Relaxed structures: Cs2SnPbI6

In Cs2SnPbI6, every Cs atom was replaced by Na, Ag or Tl. Each began in the structure of Cs2SnPbI6, and the atoms and the lattice relaxed within its symmetry.

Tl2SnPbI6 (P4/m), held on the lattice of Cs2SnPbI6, relaxed in PBE (Quantum ESPRESSO):
{"group": "P4/m", "cell": {"a": 8.791, "c": 6.453}, "sites": [["I", "1a", 0, 0, 0], ["I", "1c", 0.5, 0.5, 0], ["I", "4k", 0.1675, 0.3274, 0.5], ["Pb", "1d", 0.5, 0.5, 0.5], ["Sn", "1b", 0, 0, 0.5], ["Tl", "2e", 0, 0.5, 0]]}
